Relaxed structures: Mg5CdZn2O8

Hydrostatic pressure was applied to Mg5CdZn2O8. The atoms and the lattice relaxed at each pressure.

Mg5CdZn2O8 (P4/mmm), relaxed in PBEsol (VASP):
{"group": "P4/mmm", "cell": {"a": 3.062, "c": 17.195}, "sites": [["Cd", "1b", 0, 0, 0.5], ["Mg", "1a", 0, 0, 0], ["Mg", "2h", 0.5, 0.5, 0.1216], ["Mg", "2h", 0.5, 0.5, 0.3628], ["O", "1c", 0.5, 0.5, 0], ["O", "1d", 0.5, 0.5, 0.5], ["O", "2g", 0, 0, 0.1199], ["O", "2g", 0, 0, 0.3624], ["O", "2h", 0.5, 0.5, 0.2418], ["Zn", "2g", 0, 0, 0.2413]]}

Mg5CdZn2O8 (P4/mmm), relaxed in r2SCAN (VASP):
{"group": "P4/mmm", "cell": {"a": 3.06, "c": 17.173}, "sites": [["Cd", "1b", 0, 0, 0.5], ["Mg", "1a", 0, 0, 0], ["Mg", "2h", 0.5, 0.5, 0.1212], ["Mg", "2h", 0.5, 0.5, 0.3623], ["O", "1c", 0.5, 0.5, 0], ["O", "1d", 0.5, 0.5, 0.5], ["O", "2g", 0, 0, 0.1195], ["O", "2g", 0, 0, 0.3621], ["O", "2h", 0.5, 0.5, 0.2414], ["Zn", "2g", 0, 0, 0.2409]]}

Mg5CdZn2O8 (P4/mmm), at 2.5 GPa, relaxed in HSE06 (VASP):
{"group": "P4/mmm", "cell": {"a": 3.045, "c": 17.116}, "sites": [["Cd", "1b", 0, 0, 0.5], ["Mg", "1a", 0, 0, 0], ["Mg", "2h", 0.5, 0.5, 0.121], ["Mg", "2h", 0.5, 0.5, 0.3627], ["O", "1c", 0.5, 0.5, 0], ["O", "1d", 0.5, 0.5, 0.5], ["O", "2g", 0, 0, 0.1194], ["O", "2g", 0, 0, 0.3625], ["O", "2h", 0.5, 0.5, 0.2415], ["Zn", "2g", 0, 0, 0.241]]}

Mg5CdZn2O8 (P4/mmm), at 2.5 GPa, relaxed in PBEsol (VASP):
{"group": "P4/mmm", "cell": {"a": 3.047, "c": 17.109}, "sites": [["Cd", "1b", 0, 0, 0.5], ["Mg", "1a", 0, 0, 0], ["Mg", "2h", 0.5, 0.5, 0.1217], ["Mg", "2h", 0.5, 0.5, 0.3633], ["O", "1c", 0.5, 0.5, 0], ["O", "1d", 0.5, 0.5, 0.5], ["O", "2g", 0, 0, 0.1199], ["O", "2g", 0, 0, 0.3627], ["O", "2h", 0.5, 0.5, 0.2421], ["Zn", "2g", 0, 0, 0.2415]]}

Mg5CdZn2O8 (P4/mmm), at 2.5 GPa, relaxed in r2SCAN (VASP):
{"group": "P4/mmm", "cell": {"a": 3.045, "c": 17.088}, "sites": [["Cd", "1b", 0, 0, 0.5], ["Mg", "1a", 0, 0, 0], ["Mg", "2h", 0.5, 0.5, 0.1212], ["Mg", "2h", 0.5, 0.5, 0.3627], ["O", "1c", 0.5, 0.5, 0], ["O", "1d", 0.5, 0.5, 0.5], ["O", "2g", 0, 0, 0.1195], ["O", "2g", 0, 0, 0.3623], ["O", "2h", 0.5, 0.5, 0.2416], ["Zn", "2g", 0, 0, 0.241]]}

Mg5CdZn2O8 (P4/mmm), at 5 GPa, relaxed in HSE06 (VASP):
{"group": "P4/mmm", "cell": {"a": 3.031, "c": 17.036}, "sites": [["Cd", "1b", 0, 0, 0.5], ["Mg", "1a", 0, 0, 0], ["Mg", "2h", 0.5, 0.5, 0.121], ["Mg", "2h", 0.5, 0.5, 0.3632], ["O", "1c", 0.5, 0.5, 0], ["O", "1d", 0.5, 0.5, 0.5], ["O", "2g", 0, 0, 0.1195], ["O", "2g", 0, 0, 0.3628], ["O", "2h", 0.5, 0.5, 0.2418], ["Zn", "2g", 0, 0, 0.2412]]}

Mg5CdZn2O8 (P4/mmm), at 5 GPa, relaxed in PBEsol (VASP):
{"group": "P4/mmm", "cell": {"a": 3.032, "c": 17.026}, "sites": [["Cd", "1b", 0, 0, 0.5], ["Mg", "1a", 0, 0, 0], ["Mg", "2h", 0.5, 0.5, 0.1217], ["Mg", "2h", 0.5, 0.5, 0.3637], ["O", "1c", 0.5, 0.5, 0], ["O", "1d", 0.5, 0.5, 0.5], ["O", "2g", 0, 0, 0.1199], ["O", "2g", 0, 0, 0.363], ["O", "2h", 0.5, 0.5, 0.2423], ["Zn", "2g", 0, 0, 0.2416]]}

Mg5CdZn2O8 (P4/mmm), at 5 GPa, relaxed in r2SCAN (VASP):
{"group": "P4/mmm", "cell": {"a": 3.031, "c": 17.014}, "sites": [["Cd", "1b", 0, 0, 0.5], ["Mg", "1a", 0, 0, 0], ["Mg", "2h", 0.5, 0.5, 0.1212], ["Mg", "2h", 0.5, 0.5, 0.3631], ["O", "1c", 0.5, 0.5, 0], ["O", "1d", 0.5, 0.5, 0.5], ["O", "2g", 0, 0, 0.1195], ["O", "2g", 0, 0, 0.3625], ["O", "2h", 0.5, 0.5, 0.2417], ["Zn", "2g", 0, 0, 0.241]]}

Mg5CdZn2O8 (P4/mmm), at 10 GPa, relaxed in HSE06 (VASP):
{"group": "P4/mmm", "cell": {"a": 3.006, "c": 16.889}, "sites": [["Cd", "1b", 0, 0, 0.5], ["Mg", "1a", 0, 0, 0], ["Mg", "2h", 0.5, 0.5, 0.1212], ["Mg", "2h", 0.5, 0.5, 0.3639], ["O", "1c", 0.5, 0.5, 0], ["O", "1d", 0.5, 0.5, 0.5], ["O", "2g", 0, 0, 0.1196], ["O", "2g", 0, 0, 0.3632], ["O", "2h", 0.5, 0.5, 0.2422], ["Zn", "2g", 0, 0, 0.2415]]}

Mg5CdZn2O8 (P4/mmm), at 10 GPa, relaxed in PBEsol (VASP):
{"group": "P4/mmm", "cell": {"a": 3.007, "c": 16.876}, "sites": [["Cd", "1b", 0, 0, 0.5], ["Mg", "1a", 0, 0, 0], ["Mg", "2h", 0.5, 0.5, 0.1218], ["Mg", "2h", 0.5, 0.5, 0.3644], ["O", "1c", 0.5, 0.5, 0], ["O", "1d", 0.5, 0.5, 0.5], ["O", "2g", 0, 0, 0.12], ["O", "2g", 0, 0, 0.3634], ["O", "2h", 0.5, 0.5, 0.2426], ["Zn", "2g", 0, 0, 0.2419]]}

Mg5CdZn2O8 (P4/mmm), at 10 GPa, relaxed in r2SCAN (VASP):
{"group": "P4/mmm", "cell": {"a": 3.006, "c": 16.874}, "sites": [["Cd", "1b", 0, 0, 0.5], ["Mg", "1a", 0, 0, 0], ["Mg", "2h", 0.5, 0.5, 0.1212], ["Mg", "2h", 0.5, 0.5, 0.3637], ["O", "1c", 0.5, 0.5, 0], ["O", "1d", 0.5, 0.5, 0.5], ["O", "2g", 0, 0, 0.1195], ["O", "2g", 0, 0, 0.3629], ["O", "2h", 0.5, 0.5, 0.242], ["Zn", "2g", 0, 0, 0.2412]]}
